Relaxed structures: In2TeS4

In In2TeS4, a fraction x of the In atoms was replaced by Tl. Every composition used one cell of 7 atoms with 2 of these sites, and the atoms and the lattice relaxed.

TlInTeS4 (I-4), relaxed in PBEsol:
{"group": "I-4", "cell": {"a": 7.286, "c": 6.855}, "sites": [["In", "2d", 0, 0.5, 0.75], ["S", "8g", 0.1802, 0.6818, 0.508], ["Te", "2a", 0, 0, 0], ["Tl", "2c", 0, 0.5, 0.25]]}

Tl2TeS4 (I4/m), relaxed in PBEsol:
{"group": "I4/m", "cell": {"a": 7.308, "c": 6.968}, "sites": [["S", "8h", 0.1829, 0.6831, 0.5], ["Te", "2a", 0, 0, 0], ["Tl", "4d", 0, 0.5, 0.25]]}
